Orthorhombic TaTiV2N4 from first principles

TaTiV2N4 was built from TaNbV2N4 (Pmm2; itself made from TaN by substitution) by replacing Nb by Ti.

How was it computed?
r2SCAN: meta-GGA DFT, gave the structure
HSE06: hybrid DFT, relaxed for itself

Computing times, on virtual CPUs of a shared AMD EPYC server
Method | k-points | One run
r2SCAN | 13×7×8 | 86 s on 1 CPU
r2SCAN+SOC | 13×7×8 | 1.8 min on 2 CPUs
HSE06 | 11×6×7 | 79 s on 4 CPUs
HSE12s | 11×6×7 | 83 s on 4 CPUs
PBEsol+DMFT (w2dynamics) | 14×8×8 | not given
One run is the wall time to compute the 8-atom cell from scratch, at fixed geometry with those k-points, plus any analysis of its bands, orbitals and charges, which differs between methods. DMFT's k-points and times are for primitive cells, which can have fewer atoms, and one run covers its bands and all the iterations of its loop.

The resistivity is only the part that phonons cause in a perfect, ordered crystal, by the Boltzmann equation with harmonic phonons and no thermal expansion. In tests, half of 74 compounds measured 1.1 to 2 times r2SCAN's value, or 1.2 to 2.1 times PBEsol's, in part from their defects. A quarter measured more, carbides often several times as much, and a few about a third less than was computed. Spin-orbit coupling is left out, and can matter with Ta: in tests with Ta, W, Re, Ir and Pt, leaving it out put the resistivity 4 to 36% low. The mean over directions is the inverse of the mean conductivity, and is near a polycrystal's value. HSE06 tends to make a metal's bands too wide and its moments too large, so a GGA is often nearer to measurement.

Where are the atoms?
{"space_group": "Pmm2 (No. 25)", "abc_angstrom": [2.835, 5.427, 4.901], "angles": [90, 90, 90], "sites": [["N", "2h", 0.5, 0.2481, 0.8363], ["N", "2g", 0, 0.2562, 0.3321], ["V", "1a", 0, 0, 0.9951], ["V", "1d", 0.5, 0.5, 0.4981], ["Ti", "1b", 0, 0.5, 0.9996], ["Ta", "1c", 0.5, 0, 0.5039]]}

What is known of its stability?
At 0 K, r2SCAN finds no imaginary vibration in a supercell of 240 atoms.

What does the calculation predict?
Property | r2SCAN | HSE06
Formation energy (eV/atom) | −1.378 | −1.314
Volume per atom (Å³) | 9.43 | 9.27
Resistivity from phonons at 300 K (mean over directions), in μΩ cm | 49.2 | n/a

It has no band gap in r2SCAN, and the states at the Fermi level are mainly V d and Ti d. It has none in HSE06 or HSE12s either. PBEsol in a DFT program disagrees on the resistivity from phonons at 300 K (mean over directions), giving 33.7 μΩ cm. Dynamical mean-field theory (PBEsol+DMFT in w2dynamics; U = 4.6 eV and J = 0.57 eV on Ti d; U = 5.8 eV and J = 0.64 eV on V d; a static U of 6 eV on N p) describes the paramagnet at 600 K. Such results depend on U and J, and some true Mott insulators stay metals. The paramagnet is a Fermi liquid. It has a mass enhancement of 1.3 and no large unscreened d moment.